FeCoAl (I4mm)

This crystal was derived from FeCoGa (I4mm) by replacing Ga by Al.

How was it computed?
We optimised the atoms and lattice with plane-wave PBEsol in VASP, keeping the symmetry. We then ran the hybrid HSE06 (our DFT code) on the result.

Computing times, on virtual CPUs of a shared AMD EPYC server
Method | k-points | One run
PBEsol (VASP) | 12×12×12 | not given
r2SCAN (our DFT code) | 12×12×12 | 34 s on 1 CPU
HSE06 (our DFT code) | 10×10×10 | 61 s on 4 CPUs
RPA@PBEsol (VASP) | n/a | not given
PBEsol+DMFT (w2dynamics) | 20×20×20 | not given
One run is the wall time to compute the 3-atom cell from scratch, at fixed geometry with those k-points, plus any analysis of its bands, orbitals and charges, which differs between methods. The RPA's time for a cell covers about twenty starts of its program, on the primitive cell and several k-meshes, which count as one run. DMFT's k-points and times are for primitive cells, which can have fewer atoms, and one run covers its bands and all the iterations of its loop.

The anisotropy is the energy with the spins across an axis, as a mean over such directions, less that with them along it. Here that axis is the crystal's main axis of symmetry. It is the spin-orbit part alone, with no dipolar or shape energy, for a perfectly ordered crystal at 0 K, from the magnetic force theorem on a finer k-mesh than the one listed (in the first method, 23×23×23). In tests on 17 metals, PBEsol gave the measured sign for 16, but came within a factor of two for only 10. HSE06 tends to make a metal's bands too wide and its moments too large, so a GGA is often nearer to measurement. Bulk FeCoAl was computed with parallel spins. At its relaxed geometry under PBEsol, one antiparallel start ends about 20 meV per magnetic atom higher, and no other order was tried.

Where are the atoms?
The crystal is tetragonal (I4mm). Its primitive cell in JSON:
{"lattice_angstrom": [[0.0, -2.7915, 0.0], [-2.7915, 0.0, 0.0], [1.3958, -1.3958, -4.3854]], "species": ["Fe", "Co", "Al"], "fractional": [[0.0004, 0.9996, 0.9991], [0.3456, 0.6544, 0.3089], [0.6769, 0.3231, 0.6462]]}

What is known of its stability?
At 0 K, PBEsol finds no imaginary vibration at the zone centre. The RPA's numerical error is about 5 meV per atom in a crystal with a clear gap and 15 in one without (40 in a magnetic metal), or at times three times that, so it doesn't resolve smaller differences. Its formation energies count from magnetic elements whose own energies can be 0.1 to 0.2 eV per atom off. In RPA@PBEsol (VASP), at the PBEsol geometry and so with some strain energy, this crystal's formation energy from the elements is −0.224 eV/atom.

What does the calculation predict?
Property | PBEsol | HSE06
Formation energy (eV/atom) | −0.293 | n/a
Spin moment per atom (μB) | 1.05 | 1.42
Volume per atom (Å³) | 11.39 | n/a
Magnetocrystalline anisotropy (positive for an easy axis), in meV/atom | 0.098 | n/a

It has no band gap in PBEsol, and the states at the Fermi level are mainly Fe d and Co d. It has none in HSE06 either. LDA in our DFT code has no result, as it relaxes the parent to another structure. Dynamical mean-field theory (PBEsol+DMFT in w2dynamics; U = 7.3 eV and J = 0.88 eV on Co d; U = 6.6 eV and J = 0.82 eV on Fe d) describes the paramagnet at 600 K. Such results depend on U and J. The paramagnet is a bad metal, in which d electrons of Fe scatter too strongly to form quasiparticles, so it has no mass enhancement. It has unscreened d moments of up to 1.5 μB.